Relaxed structures: MgZn2O3

In MgZn2O3, one Zn atom in 10 was replaced by In or Hg. All runs used one cell of 30 atoms, in which the atoms and the lattice relaxed.

In substituting for Zn in MgZn2O3 (I4/mmm), 1 in 10, relaxed in r2SCAN:
{"group": "I4", "cell": {"a": 6.8, "c": 12.953}, "sites": [["In", "2a", 0, 0, 0.1307], ["Mg", "2a", 0, 0, 0.7995], ["Mg", "8c", 0.1023, 0.3037, 0.3021], ["O", "2a", 0, 0, 0.3018], ["O", "2a", 0, 0, 0.6354], ["O", "2a", 0, 0, 0.962], ["O", "8c", 0.1008, 0.3005, 0.8003], ["O", "8c", 0.1016, 0.3004, 0.4654], ["O", "8c", 0.1025, 0.3043, 0.1362], ["Zn", "2a", 0, 0, 0.4683], ["Zn", "8c", 0.0956, 0.297, 0.6324], ["Zn", "8c", 0.1025, 0.3049, 0.9642]]}

In substituting for Zn in MgZn2O3 (I4/mmm), 1 in 10, relaxed in PBEsol:
{"group": "I4", "cell": {"a": 6.804, "c": 12.934}, "sites": [["In", "2a", 0, 0, 0.1306], ["Mg", "2a", 0, 0, 0.7993], ["Mg", "8c", 0.1022, 0.3037, 0.3022], ["O", "2a", 0, 0, 0.3022], ["O", "2a", 0, 0, 0.6349], ["O", "2a", 0, 0, 0.962], ["O", "8c", 0.101, 0.3005, 0.8002], ["O", "8c", 0.1019, 0.3005, 0.466], ["O", "8c", 0.1025, 0.3047, 0.1356], ["Zn", "2a", 0, 0, 0.4687], ["Zn", "8c", 0.0962, 0.297, 0.6322], ["Zn", "8c", 0.1024, 0.3049, 0.9644]]}

Hg substituting for Zn in MgZn2O3 (I4/mmm), 1 in 10, relaxed in r2SCAN:
{"group": "I4", "cell": {"a": 6.804, "c": 12.882}, "sites": [["Hg", "2a", 0, 0, 0.5318], ["Mg", "2a", 0, 0, 0.196], ["Mg", "8c", 0.1017, 0.3029, 0.7019], ["O", "2a", 0, 0, 0.0329], ["O", "2a", 0, 0, 0.353], ["O", "2a", 0, 0, 0.713], ["O", "8c", 0.1037, 0.302, 0.2], ["O", "8c", 0.1053, 0.304, 0.8661], ["O", "8c", 0.1116, 0.3199, 0.5352], ["Zn", "2a", 0, 0, 0.8709], ["Zn", "8c", 0.1016, 0.3023, 0.365], ["Zn", "8c", 0.1033, 0.2978, 0.0324]]}

Hg substituting for Zn in MgZn2O3 (I4/mmm), 1 in 10, relaxed in PBEsol:
{"group": "I4", "cell": {"a": 6.805, "c": 12.875}, "sites": [["Hg", "2a", 0, 0, 0.132], ["Mg", "2a", 0, 0, 0.7958], ["Mg", "8c", 0.1016, 0.3029, 0.3019], ["O", "2a", 0, 0, 0.3132], ["O", "2a", 0, 0, 0.6324], ["O", "2a", 0, 0, 0.9535], ["O", "8c", 0.1036, 0.3019, 0.7999], ["O", "8c", 0.1055, 0.3041, 0.4664], ["O", "8c", 0.1116, 0.3202, 0.1349], ["Zn", "2a", 0, 0, 0.4712], ["Zn", "8c", 0.1015, 0.3022, 0.9652], ["Zn", "8c", 0.104, 0.2979, 0.6322]]}
